Relaxed structures: NbMoN2

Biaxial strain was applied to NbMoN2 in the (0001) plane. Positive strain is tensile. The atoms and the rest of the lattice relaxed, so that the only stress is the imposed one.

NbMoN2 (P-3m1), -0.8% biaxial strain in the (0001) plane, relaxed in PBE (VASP):
{"group": "P-3m1", "cell": {"a": 2.873, "c": 5.789}, "sites": [["Mo", "1a", 0, 0, 0], ["N", "2d", "1/3", "2/3", 0.7548], ["Nb", "1b", 0, 0, 0.5]]}

NbMoN2 (P-3m1), +0.8% biaxial strain in the (0001) plane, relaxed in PBE (VASP):
{"group": "P-3m1", "cell": {"a": 2.919, "c": 5.745}, "sites": [["Mo", "1a", 0, 0, 0], ["N", "2d", "1/3", "2/3", 0.7544], ["Nb", "1b", 0, 0, 0.5]]}

NbMoN2 (P-3m1), +1.6% biaxial strain in the (0001) plane, relaxed in PBE (VASP):
{"group": "P-3m1", "cell": {"a": 2.942, "c": 5.724}, "sites": [["Mo", "1a", 0, 0, 0], ["N", "2d", "1/3", "2/3", 0.7542], ["Nb", "1b", 0, 0, 0.5]]}

NbMoN2 (P-3m1), +1.6% biaxial strain in the (0001) plane, other dimensions held, relaxed in PBE (VASP):
{"group": "P-3m1", "cell": {"a": 2.942, "c": 5.767}, "sites": [["Mo", "1a", 0, 0, 0], ["N", "2d", "1/3", "2/3", 0.7543], ["Nb", "1b", 0, 0, 0.5]]}
